Crystal record: WMo3Te4SSe3 (Pm)

This crystal was modelled from WMo3S5Se3 (Pm; itself made from MoS2 by substitution) by replacing 80% of the S by Te in an ordered pattern.

How was it computed?
The geometry is from r2SCAN+rVV10 (VASP, 450 eV cutoff) under symmetry constraints. Single-point runs followed with the hybrid HSE06@PBE (GPAW). Values from rev-vdW-DF2 (VASP) follow a separate relaxation.

Computing times, on virtual CPUs of a shared Intel Xeon server
Method | k-points | One run
r2SCAN+rVV10 (VASP) | 5×8×2 | not given
rev-vdW-DF2 (VASP) | 5×8×2 | not given
LAK (VASP) | 5×8×2 | not given
HSE06@PBE (GPAW) | 3×5×1 | 99 s on 4 CPUs
One run is the wall time to compute the 12-atom cell from scratch, at fixed geometry with those k-points, plus any analysis of its bands, orbitals and charges, which differs between methods.

Spin-orbit coupling is left out of the properties listed below, though the crystal holds Te and W. The formation energy's elemental references include the S8 molecule.

What does the calculation predict?
Property | r2SCAN+rVV10 | HSE06@PBE | rev-vdW-DF2
Band gap (eV) | 0.93 | 1.24 | 0.76
Formation energy (eV/atom) | −0.500 | n/a | −0.454
Volume per atom (Å³) | 23.35 | n/a | 23.03
Harmonic-mean electron mass (m_e) | n/a | n/a | 0.862
Harmonic-mean hole mass (m_e) | 1.32 | n/a | 1.53

In r2SCAN+rVV10 the gap is indirect.

What is known of its stability?
Its r2SCAN+rVV10 energy of mixing from WMo3S5Se3 and WMo3Te5Se3 in the Pm structure is +9 meV/atom.

Where are the atoms?
Monoclinic, Pm (No. 6), with a = 5.870 Å, b = 3.403 Å, c = 14.028 Å, β = 90.4°
Te 1a (0.135, 0, 0.1137), 1b (0.366, 1/2, 0.8846), 1b (0.640, 1/2, 0.3836), 1a (0.860, 0, 0.6159)
S 1b (0.637, 1/2, 0.1450)
Se 1a (0.140, 0, 0.3608), 1b (0.359, 1/2, 0.6361), 1a (0.864, 0, 0.8646)
Mo 1b (0.309, 1/2, 0.2472), 1b (0.696, 1/2, 0.7497), 1a (0.801, 0, 0.2479)
W 1a (0.194, 0, 0.7509)